Computed properties of Zn3PbSn2As2P4 (I212121)

Zn3PbSn2As2P4 was built from Zn3PbSn2P6 (P-4m2; itself made from ZnSnP2 by substitution) by replacing 33.3% of the P by As in an ordered pattern.

We optimised the atoms and lattice with plane-wave PBE in VASP, keeping the symmetry. For comparison we relaxed it with the machine-learned potential PET-MAD-S 1.6.

Computing times, on virtual CPUs of a shared server
Method | k-points | One run
PBE (VASP) | 5×5×5 | 4.7 min on 12 CPUs
PET-MAD-S 1.6 | n/a | under 1 s on 1 CPU
One run is the wall time to compute the 24-atom cell from scratch, at fixed geometry with those k-points, plus any analysis of its bands, orbitals and charges, which differs between methods.

The formation energy's elemental references include orthorhombic P.

data_Zn3PbSn2As2P4
_symmetry_space_group_name_H-M 'I212121'
_symmetry_Int_Tables_number 24
_cell_length_a 5.841
_cell_length_b 5.844
_cell_length_c 34.662
_cell_angle_alpha 90
_cell_angle_beta 90
_cell_angle_gamma 90
loop_
_atom_site_label
_atom_site_fract_x
_atom_site_fract_y
_atom_site_fract_z
As1 0 0.25 0.5368
P1 0 0.25 0.0383
P2 0 0.25 0.8725
P3 0 0.25 0.372
P4 0 0.25 0.7023
As2 0 0.25 0.1996
Zn1 0.25 0.4816 0
Zn2 0.2615 0.511 0.1638
Sn1 0.2444 0.0027 0.0834
Pb1 0.252 0 0.25

Sn has 1 As at 2.65 and 3 P at 2.56 to 2.58 Å.

At 0 K, PET-MAD-S 1.6 finds no imaginary vibration at the zone centre.

Method | Formation energy (eV/atom) | Volume per atom (Å³) | Bulk modulus (GPa)
PBE | −0.131 | 24.65 | n/a
PET-MAD-S 1.6 | −0.211 | 23.95 | 63

It has no band gap in PBE.